Relaxed structures: AgCu2AuSn2

In AgCu2AuSn2, every Ag atom was replaced by Ni or Pd. Each began in the structure of AgCu2AuSn2, and the atoms and the lattice relaxed within its symmetry.

AgCu2AuSn2 (I4mm), relaxed in LDA (GPAW):
{"group": "I4mm", "cell": {"a": 4.067, "c": 12.495}, "sites": [["Ag", "2a", 0, 0, 0.8694], ["Au", "2a", 0, 0, 0.1314], ["Cu", "4b", 0, 0.5, 0.4987], ["Sn", "2a", 0, 0, 0.3497], ["Sn", "2a", 0, 0, 0.6522]]}

AgCu2AuSn2 (I4mm), relaxed in LAK (VASP):
{"group": "I4mm", "cell": {"a": 4.32, "c": 12.834}, "sites": [["Ag", "2a", 0, 0, 0.867], ["Au", "2a", 0, 0, 0.1323], ["Cu", "4b", 0, 0.5, 0.4996], ["Sn", "2a", 0, 0, 0.3591], ["Sn", "2a", 0, 0, 0.6423]]}

AgCu2AuSn2 (I4mm), relaxed in PBE (SIESTA):
{"group": "I4mm", "cell": {"a": 4.194, "c": 12.867}, "sites": [["Ag", "2a", 0, 0, 0.872], ["Au", "2a", 0, 0, 0.1282], ["Cu", "4b", 0, 0.5, 0.4993], ["Sn", "2a", 0, 0, 0.3481], ["Sn", "2a", 0, 0, 0.6533]]}

NiCu2AuSn2 (I4mm), relaxed in PBEsol (VASP):
{"group": "I4mm", "cell": {"a": 3.812, "c": 13.299}, "sites": [["Au", "2a", 0, 0, 0.1245], ["Cu", "4b", 0, 0.5, 0.4913], ["Ni", "2a", 0, 0, 0.8718], ["Sn", "2a", 0, 0, 0.3404], ["Sn", "2a", 0, 0, 0.6808]]}

NiCu2AuSn2 (I4mm), relaxed in LAK (VASP):
{"group": "I4mm", "cell": {"a": 3.949, "c": 13.324}, "sites": [["Au", "2a", 0, 0, 0.1276], ["Cu", "4b", 0, 0.5, 0.4916], ["Ni", "2a", 0, 0, 0.8702], ["Sn", "2a", 0, 0, 0.3426], ["Sn", "2a", 0, 0, 0.6764]]}

NiCu2AuSn2 (I4mm), relaxed in PBE (SIESTA):
{"group": "I4mm", "cell": {"a": 3.875, "c": 13.492}, "sites": [["Au", "2a", 0, 0, 0.1239], ["Cu", "4b", 0, 0.5, 0.4914], ["Ni", "2a", 0, 0, 0.8727], ["Sn", "2a", 0, 0, 0.3397], ["Sn", "2a", 0, 0, 0.6809]]}

PdCu2AuSn2 (I4mm), relaxed in PBEsol (VASP):
{"group": "I4mm", "cell": {"a": 3.94, "c": 13.138}, "sites": [["Au", "2a", 0, 0, 0.1289], ["Cu", "4b", 0, 0.5, 0.498], ["Pd", "2a", 0, 0, 0.8683], ["Sn", "2a", 0, 0, 0.3417], ["Sn", "2a", 0, 0, 0.6652]]}

PdCu2AuSn2 (I4mm), relaxed in LDA (GPAW):
{"group": "I4mm", "cell": {"a": 3.905, "c": 12.996}, "sites": [["Au", "2a", 0, 0, 0.1297], ["Cu", "4b", 0, 0.5, 0.4975], ["Pd", "2a", 0, 0, 0.868], ["Sn", "2a", 0, 0, 0.3426], ["Sn", "2a", 0, 0, 0.6647]]}

PdCu2AuSn2 (I4mm), relaxed in LAK (VASP):
{"group": "I4mm", "cell": {"a": 4.079, "c": 13.348}, "sites": [["Au", "2a", 0, 0, 0.1312], ["Cu", "4b", 0, 0.5, 0.4987], ["Pd", "2a", 0, 0, 0.8658], ["Sn", "2a", 0, 0, 0.3448], ["Sn", "2a", 0, 0, 0.6608]]}

NiCu2AuSn2 (I4mm), held on the lattice of AgCu2AuSn2, relaxed in PBEsol (VASP):
{"group": "I4mm", "cell": {"a": 4.114, "c": 12.617}, "sites": [["Au", "2a", 0, 0, 0.1226], ["Cu", "4b", 0, 0.5, 0.4916], ["Ni", "2a", 0, 0, 0.8778], ["Sn", "2a", 0, 0, 0.3453], ["Sn", "2a", 0, 0, 0.6711]]}

NiCu2AuSn2 (I4mm), held on the lattice of AgCu2AuSn2, relaxed in LAK (VASP):
{"group": "I4mm", "cell": {"a": 4.321, "c": 12.831}, "sites": [["Au", "2a", 0, 0, 0.1227], ["Cu", "4b", 0, 0.5, 0.4911], ["Ni", "2a", 0, 0, 0.8779], ["Sn", "2a", 0, 0, 0.3495], ["Sn", "2a", 0, 0, 0.6676]]}

NiCu2AuSn2 (I4mm), held on the lattice of AgCu2AuSn2, relaxed in PBE (SIESTA):
{"group": "I4mm", "cell": {"a": 4.193, "c": 12.87}, "sites": [["Au", "2a", 0, 0, 0.121], ["Cu", "4b", 0, 0.5, 0.4913], ["Ni", "2a", 0, 0, 0.8799], ["Sn", "2a", 0, 0, 0.3445], ["Sn", "2a", 0, 0, 0.672]]}
